Computed properties of AlNbRu2Co2 (Imm2)

AlNbRu2Co2 was modelled from TiNbRu2Co2 (Imm2; itself made from NbCo2 by substitution) by replacing Ti by Al.

Our DFT code relaxed the cell in r2SCAN, with our DFT code's soft PAW datasets, plane waves to 500 eV, Gaussian smearing of 0.1 eV. That geometry also served for the hybrid HSE06 (our DFT code). A copy was also relaxed with PBEsol (our DFT code).

Computing times, on virtual CPUs of a shared AMD EPYC server
Method | k-points | One run
r2SCAN (our DFT code) | 11×11×11 | 2.3 min on 1 CPU
r2SCAN (GPAW) | 11×11×11 | not given
PBEsol (our DFT code) | 11×11×11 | 93 s on 1 CPU
OFR2 (VASP) | 11×11×11 | not given
r2SCAN+rVV10 (our DFT code) | 11×11×11 | 98 s on 1 CPU
HSE06 (our DFT code) | 9×9×9 | 81 s on 8 CPUs
One run is the wall time to compute the 6-atom cell from scratch, at fixed geometry with those k-points, plus any analysis of its bands, orbitals and charges, which differs between methods.

A machine-learned potential finds that this structure, once disturbed, distorts and gains at least 81 meV per atom. The properties listed below are for a state with no moment on Co. HSE06 tends to make a metal's bands too wide and its moments too large, so a GGA is often nearer to measurement. The density of states is a broadened average over interpolated bands, and can be 20% or more from the value at the Fermi level itself.

The crystal is orthorhombic (Imm2). Its primitive cell in extended XYZ format, in Å:
6
Lattice="-3.4251 2.3681 2.4997 -3.4251 -2.3681 -2.4997 3.4251 -2.3681 2.4997" pbc="T T T"
Al -1.661 0 2.5
Co -2.622 -1.207 0
Co 0.803 -1.161 2.5
Nb -6.821 0 0
Ru -4.269 0 1.25
Ru -0.844 -2.368 1.25

Formation energy (eV/atom): r2SCAN gives −0.074, PBEsol gives −0.148
Volume per atom (Å³): r2SCAN gives 13.52, PBEsol gives 13.37
Density of states at E_F (states/eV per atom): r2SCAN gives 0.91, HSE06 gives 0.46, PBEsol gives 1.00
Highest phonon at Γ (cm⁻¹): PBEsol gives 380

It has no band gap in r2SCAN, and the states at the Fermi level are mainly Co d and Ru d. It has none in HSE06 either. RPA@r2SCAN in the program VASP has no result, as it didn't converge within the allowed steps.

At 0 K, PBEsol finds it unstable, with imaginary vibration at the zone centre (down to 82i cm⁻¹).